Crystal record: Ag3CuCo2Sn2 (P-4m2)

Ag3CuCo2Sn2 was modelled from Ag3CuPd2Sn2 (Pm; itself made from Ag3Sn by substitution) by replacing Pd by Co.

Method
PBEsol: plane-wave DFT (our DFT code), gave the structure
PET-OMat-S: machine-learned potential, relaxed for itself
LDA: plane-wave DFT (VASP), at the PBEsol geometry

Computing times, on virtual CPUs of a shared Intel Xeon (Granite Rapids) server
Method | k-points | One run
PBEsol (our DFT code) | 8×8×7 | 2 min on 12 CPUs
LDA (VASP) | 8×8×7 | not given
PET-OMat-S | n/a | under 1 s on 1 CPU
One run is the wall time to compute the 8-atom cell from scratch, at fixed geometry with those k-points, plus any analysis of its bands, orbitals and charges, which differs between methods.

The cell's proportions changed by 24% as it relaxed. The density of states is a broadened average over interpolated bands, and can be 20% or more from the value at the Fermi level itself. The spins were started parallel, and another order may lie lower.

Structure
The crystal is tetragonal, P-4m2 (No. 115), with a = 4.317 Å, c = 6.559 Å. Its sites are Cu 1c (1/2, 1/2, 1/2); Co 1d (0, 0, 1/2), 1b (1/2, 1/2, 0); Ag 2g (1/2, 0, 0.261), 1a (0, 0, 0); Sn 2g (0, 1/2, 0.263).

Properties
Property | PBEsol | PET-OMat-S | LDA
Formation energy (eV/atom) | 0.158 | 0.182 | n/a
Spin moment per atom (μB) | 0.18 | n/a | 0.02
Volume per atom (Å³) | 15.28 | 16.16 | n/a
Bulk modulus (GPa) | n/a | 100 | n/a
Density of states at E_F (states/eV per atom) | 0.68 | n/a | 0.74

It has no band gap in PBEsol, and the states at the Fermi level are mainly Co d.

Stability
At 0 K, PET-OMat-S finds no imaginary vibration in a supercell of 64 atoms. In PBEsol it is unstable against its elements.